Orthorhombic Y4As3Sb from first principles

The starting structure is a calculated one from the Alexandria database (agm006011779).

VASP relaxed the cell in r2SCAN, with PBE PAW potentials (As, Y_sv, Sb), a 450 eV cutoff, Gaussian smearing of 0.1 eV. A copy was also relaxed with PBEsol (GPAW) and the machine-learned potential PET-MAD-S 1.6.

Computing times, on virtual CPUs of a shared Intel Xeon server
Method | k-points | One run
r2SCAN (VASP) | 5×5×8 | not given
r2SCAN (GPAW) | 5×5×8 | 5.2 min on 8 CPUs
PBEsol (GPAW) | 5×5×8 | 3.9 min on 4 CPUs
MS-B86bl (VASP) | 5×5×8 | not given
SCAN (VASP) | 5×5×8 | not given
HSE06 (VASP) | 4×4×8 | not given
PET-MAD-S 1.6 | n/a | under 1 s on 1 CPU
One run is the wall time to compute the 8-atom cell from scratch, at fixed geometry with those k-points, plus any analysis of its bands, orbitals and charges, which differs between methods. HSE06 (VASP) takes its exact exchange from every second k-point along each axis.

The density of states is a broadened average over interpolated bands, and can be 20% or more from the value at the Fermi level itself.

Orthorhombic, Cmmm (No. 65), with a = 8.391 Å, b = 11.851 Å, c = 4.181 Å
As 2d (0, 0, 1/2), 4e (1/4, 1/4, 0)
Y 4g (0.239, 0, 0), 4j (0, 0.2448, 1/2)
Sb 2c (0, 1/2, 1/2)

Method | Formation energy (eV/atom) | Volume per atom (Å³) | Bulk modulus (GPa) | Density of states within 0.4 eV of E_F (states/eV per atom)
r2SCAN | −1.707 | 25.99 | n/a | 0.10
PBEsol | −1.476 | 24.89 | n/a | 0.14
PET-MAD-S 1.6 | −1.702 | 25.91 | 69 | n/a

It has no band gap in r2SCAN, and the states at the Fermi level are mainly Y d and As p. It has none in HSE06 either.

At 0 K, PET-MAD-S 1.6 finds no imaginary vibration in a supercell of 16 atoms.